Relaxed structures: HfSe2

In HfSe2, one Se atom in 18 was replaced by P, Br or Sb. All runs used one cell of 27 atoms, in which the atoms and the lattice relaxed.

HfSe2 (P-3m1), relaxed in PBE+D3(BJ):
{"group": "P-3m1", "cell": {"a": 3.727, "c": 6.084}, "sites": [["Hf", "1a", 0, 0, 0], ["Se", "2d", "1/3", "2/3", 0.26]]}

P substituting for Se in HfSe2 (P-3m1), 1 in 18, relaxed in PBE+D3(BJ):
{"group": "R3m", "cell": {"a": 11.121, "c": 18.086}, "sites": [["Hf", "9b", 0.2147, 0.1073, 0.4475], ["Hf", "9b", 0.2219, 0.4438, 0.4445], ["Hf", "9b", 0.2222, 0.1111, 0.11], ["P", "3a", 0, 0, 0.5277], ["Se", "3a", 0, 0, 0.1984], ["Se", "3a", 0, 0, 0.8657], ["Se", "9b", 0.1086, 0.5543, 0.6903], ["Se", "9b", 0.1096, 0.5548, 0.0229], ["Se", "9b", 0.1106, 0.2212, 0.6892], ["Se", "18c", 0.0005, 0.3345, 0.5325]]}

Br substituting for Se in HfSe2 (P-3m1), 1 in 18, relaxed in PBE+D3(BJ):
{"group": "R3m", "cell": {"a": 11.139, "c": 18.354}, "sites": [["Br", "3a", 0, 0, 0.8658], ["Hf", "9b", 0.2168, 0.4335, 0.4406], ["Hf", "9b", 0.2218, 0.1109, 0.1109], ["Hf", "9b", 0.2218, 0.4437, 0.1134], ["Se", "3a", 0, 0, 0.1979], ["Se", "3a", 0, 0, 0.5325], ["Se", "9b", 0.1091, 0.2182, 0.3567], ["Se", "9b", 0.1098, 0.5549, 0.6915], ["Se", "9b", 0.11, 0.2201, 0.6917], ["Se", "18c", 0.0021, 0.335, 0.5315]]}

Sb substituting for Se in HfSe2 (P-3m1), 1 in 18, spin-polarized, relaxed in PBE+D3(BJ):
{"group": "R3m", "cell": {"a": 11.155, "c": 18.255}, "sites": [["Hf", "9b", 0.222, 0.444, 0.1087], ["Hf", "9b", 0.222, 0.444, 0.7772], ["Hf", "9b", 0.2222, 0.1111, 0.7786], ["Sb", "3a", 0, 0, 0.5465], ["Se", "3a", 0, 0, 0.197], ["Se", "3a", 0, 0, 0.8654], ["Se", "9b", 0.1087, 0.5543, 0.0233], ["Se", "9b", 0.1102, 0.2205, 0.6907], ["Se", "9b", 0.1106, 0.2212, 0.0231], ["Se", "18c", 0.0005, 0.3338, 0.8644]]}
